Monoclinic LiAgAsCl6 from first principles

This crystal was derived from KAgBiCl6 (C2) by replacing Bi by As, then replacing K by Li.

Method
We optimised the atoms and lattice with plane-wave r2SCAN in our DFT code, keeping the symmetry. For comparison we relaxed it with the hybrid HSE06 (our DFT code) and PBEsol (our DFT code).

Computing times, on virtual CPUs of a shared AMD EPYC server
Method | k-points | One run
r2SCAN (our DFT code) | 5×5×5 | 92 s on 1 CPU
PBEsol (our DFT code) | 5×5×5 | 38 s on 1 CPU
r2SCAN+SOC (our DFT code) | 5×5×5 | 76 s on 2 CPUs
HSE06 (our DFT code) | 5×5×5 | 74 s on 4 CPUs
One run is the wall time to compute the 9-atom cell from scratch, at fixed geometry with those k-points, plus any analysis of its bands, orbitals and charges, which differs between methods.

An atom moved by 1.8 Å as the cell relaxed, so its bonds may not be those that it was built with. The cell's proportions changed by 48% as it relaxed. HSE06 tends to make a metal's bands too wide and its moments too large, so a GGA is often nearer to measurement. The density of states is a broadened average over interpolated bands, and can be 20% or more from the value at the Fermi level itself. A review of the runs doubts the density of states, as the average over energy may be far from the value at the Fermi level itself, and can even change the other way.

Properties
Property | Method and value
Formation energy (eV/atom) | r2SCAN gives −0.953, HSE06 gives −0.822, PBEsol gives −0.857
Volume per atom (Å³) | r2SCAN gives 26.01, HSE06 gives 28.05, PBEsol gives 24.92
Bulk modulus (GPa) | PBEsol gives 11
Density of states at E_F (states/eV per atom) | r2SCAN gives 0.44, HSE06 gives 0.36, PBEsol gives 0.45
Shear modulus (GPa) | PBEsol gives 7
Debye temperature from elasticity (K) | PBEsol gives 171

It has no band gap in r2SCAN, and the states at the Fermi level are mainly Cl p and Ag d. It has none in HSE06 either. The hybrid HSE06 in the program VASP has no result, as it failed a test of convergence.

Stability
At 0 K, r2SCAN finds no imaginary vibration at the zone centre.

Structure
The crystal is monoclinic (C2). Its primitive cell in POSCAR format:
LiAgAsCl6
1.0
3.4191 -5.738 -0.6776
3.4191 5.738 -0.6776
-1.7409 0 6.3107
Cl Li Ag As
6 1 1 1
Direct
0.754 0.739 0.761
0.261 0.246 0.239
0.3966 0.0471 0.7544
0.9529 0.6034 0.2456
0.0767 0.4669 0.7142
0.5331 0.9233 0.2858
0.1504 0.8496 0
0.6508 0.3492 0.5
0.3039 0.6961 0.5